Computed properties of Ag2Cu4As2Se3S5 (Cm)

Ag2Cu4As2Se3S5 was derived from AgCu2AsS4 (I-42m) by replacing 37.5% of the S by Se in an ordered pattern.

Method
r2SCAN: meta-GGA DFT (VASP), gave the structure
HSE06: hybrid DFT (VASP), at the r2SCAN geometry
PBEsol: plane-wave DFT (GPAW), relaxed for itself

Computing times, on virtual CPUs of a shared Intel Xeon server
Method | k-points | One run
r2SCAN (VASP) | 4×4×3 | not given
r2SCAN (GPAW) | 4×4×3 | 19 min on 8 CPUs
PBEsol (GPAW) | 4×4×3 | 3.7 min on 4 CPUs
OFR2 (VASP) | 4×4×3 | not given
LC-ωPBE (VASP) | 2×2×2 | not given
HSE06 (VASP) | 2×2×2 | not given
One run is the wall time to compute the 16-atom cell from scratch, at fixed geometry with those k-points, plus any analysis of its bands, orbitals and charges, which differs between methods.

The formation energy's elemental references include the S8 molecule.

Structure
Monoclinic, Cm (No. 8), with a = 10.408 Å, b = 7.964 Å, c = 7.956 Å, β = 90.4°
S 4b (0.3649, 0.224, 0.998), 4b (0.3646, 0.277, 0.504), 2a (0.1305, 0, 0.730)
Se 2a (0.6341, 0, 0.238), 2a (0.6360, 0, 0.767), 2a (0.1347, 0, 0.266)
Cu 4b (0.2540, 0.236, 0.749), 4b (0.2645, 0.250, 0.250)
As 2a (0.4962, 0, 0.000), 2a (0.9983, 0, 0.506)
Ag 2a (0.9901, 0, 0.991), 2a (0.4842, 0, 0.502)

Properties
Property | Method and value
Band gap (eV) | r2SCAN gives 0.19, HSE06 gives 0.96, PBEsol gives 0.00
Formation energy (eV/atom) | r2SCAN gives −0.217, PBEsol gives −0.150
Volume per atom (Å³) | r2SCAN gives 20.61, PBEsol gives 20.25

The r2SCAN gap is so narrow that the bands may be crossed or inverted. LC-ωPBE typically makes a semiconductor's gap 4.5 eV too wide. The hybrid LC-ωPBE in the program VASP disagrees on the band gap, giving 5.70 eV.

Stability
At 0 K, the machine-learned potential MACE-MPA-0 finds no imaginary vibration in a supercell of 64 atoms. Its r2SCAN energy of mixing from AgCu2AsS4 and AgCu2AsSe4 in the I-42m structure is +6 meV/atom.